Relaxed structures: HfTi2InB

In HfTi2InB, every In atom was replaced by Al or Ga. Each began in the structure of HfTi2InB, and the atoms and the lattice relaxed within its symmetry.

HfTi2InB (P4/mmm), relaxed in BEEF-vdW (VASP):
{"group": "P4/mmm", "cell": {"a": 4.373, "c": 4.557}, "sites": [["B", "1b", 0, 0, 0.5], ["Hf", "1a", 0, 0, 0], ["In", "1c", 0.5, 0.5, 0], ["Ti", "2e", 0, 0.5, 0.5]]}

HfTi2AlB (P4/mmm), relaxed in PBEsol (our DFT code):
{"group": "P4/mmm", "cell": {"a": 4.263, "c": 4.468}, "sites": [["Al", "1c", 0.5, 0.5, 0], ["B", "1b", 0, 0, 0.5], ["Hf", "1a", 0, 0, 0], ["Ti", "2e", 0, 0.5, 0.5]]}

HfTi2AlB (P4/mmm), relaxed in BEEF-vdW (VASP):
{"group": "P4/mmm", "cell": {"a": 4.299, "c": 4.507}, "sites": [["Al", "1c", 0.5, 0.5, 0], ["B", "1b", 0, 0, 0.5], ["Hf", "1a", 0, 0, 0], ["Ti", "2e", 0, 0.5, 0.5]]}

HfTi2AlB (P4/mmm), relaxed in r2SCAN+SOC (our DFT code):
{"group": "P4/mmm", "cell": {"a": 4.288, "c": 4.488}, "sites": [["Al", "1c", 0.5, 0.5, 0], ["B", "1b", 0, 0, 0.5], ["Hf", "1a", 0, 0, 0], ["Ti", "2e", 0, 0.5, 0.5]]}

HfTi2AlB (P4/mmm), relaxed in HSE06 (our DFT code):
{"group": "P4/mmm", "cell": {"a": 4.275, "c": 4.494}, "sites": [["Al", "1c", 0.5, 0.5, 0], ["B", "1b", 0, 0, 0.5], ["Hf", "1a", 0, 0, 0], ["Ti", "2e", 0, 0.5, 0.5]]}

HfTi2GaB (P4/mmm), unstable to distortion according to a learned potential, relaxed in PBEsol (our DFT code):
{"group": "P4/mmm", "cell": {"a": 4.234, "c": 4.454}, "sites": [["B", "1b", 0, 0, 0.5], ["Ga", "1c", 0.5, 0.5, 0], ["Hf", "1a", 0, 0, 0], ["Ti", "2e", 0, 0.5, 0.5]]}

HfTi2GaB (P4/mmm), unstable to distortion according to a learned potential, relaxed in AM05 (VASP):
{"group": "P4/mmm", "cell": {"a": 4.234, "c": 4.451}, "sites": [["B", "1b", 0, 0, 0.5], ["Ga", "1c", 0.5, 0.5, 0], ["Hf", "1a", 0, 0, 0], ["Ti", "2e", 0, 0.5, 0.5]]}

HfTi2GaB (P4/mmm), unstable to distortion according to a learned potential, relaxed in BEEF-vdW (VASP):
{"group": "P4/mmm", "cell": {"a": 4.28, "c": 4.502}, "sites": [["B", "1b", 0, 0, 0.5], ["Ga", "1c", 0.5, 0.5, 0], ["Hf", "1a", 0, 0, 0], ["Ti", "2e", 0, 0.5, 0.5]]}

HfTi2GaB (P4/mmm), unstable to distortion according to a learned potential, relaxed in r2SCAN+SOC (our DFT code):
{"group": "P4/mmm", "cell": {"a": 4.262, "c": 4.475}, "sites": [["B", "1b", 0, 0, 0.5], ["Ga", "1c", 0.5, 0.5, 0], ["Hf", "1a", 0, 0, 0], ["Ti", "2e", 0, 0.5, 0.5]]}

HfTi2GaB (P4/mmm), unstable to distortion according to a learned potential, relaxed in HSE06 (our DFT code):
{"group": "P4/mmm", "cell": {"a": 4.252, "c": 4.483}, "sites": [["B", "1b", 0, 0, 0.5], ["Ga", "1c", 0.5, 0.5, 0], ["Hf", "1a", 0, 0, 0], ["Ti", "2e", 0, 0.5, 0.5]]}

HfTi2AlB (P4/mmm), held on the lattice of HfTi2InB, relaxed in r2SCAN (our DFT code):
{"group": "P4/mmm", "cell": {"a": 4.353, "c": 4.536}, "sites": [["Al", "1c", 0.5, 0.5, 0], ["B", "1b", 0, 0, 0.5], ["Hf", "1a", 0, 0, 0], ["Ti", "2e", 0, 0.5, 0.5]]}

HfTi2AlB (P4/mmm), held on the lattice of HfTi2InB, relaxed in PBEsol (our DFT code):
{"group": "P4/mmm", "cell": {"a": 4.321, "c": 4.505}, "sites": [["Al", "1c", 0.5, 0.5, 0], ["B", "1b", 0, 0, 0.5], ["Hf", "1a", 0, 0, 0], ["Ti", "2e", 0, 0.5, 0.5]]}

HfTi2AlB (P4/mmm), held on the lattice of HfTi2InB, relaxed in BEEF-vdW (VASP):
{"group": "P4/mmm", "cell": {"a": 4.373, "c": 4.557}, "sites": [["Al", "1c", 0.5, 0.5, 0], ["B", "1b", 0, 0, 0.5], ["Hf", "1a", 0, 0, 0], ["Ti", "2e", 0, 0.5, 0.5]]}

HfTi2AlB (P4/mmm), held on the lattice of HfTi2InB, relaxed in r2SCAN+SOC (our DFT code):
{"group": "P4/mmm", "cell": {"a": 4.352, "c": 4.531}, "sites": [["Al", "1c", 0.5, 0.5, 0], ["B", "1b", 0, 0, 0.5], ["Hf", "1a", 0, 0, 0], ["Ti", "2e", 0, 0.5, 0.5]]}

HfTi2AlB (P4/mmm), held on the lattice of HfTi2InB, relaxed in HSE06 (our DFT code):
{"group": "P4/mmm", "cell": {"a": 4.339, "c": 4.537}, "sites": [["Al", "1c", 0.5, 0.5, 0], ["B", "1b", 0, 0, 0.5], ["Hf", "1a", 0, 0, 0], ["Ti", "2e", 0, 0.5, 0.5]]}
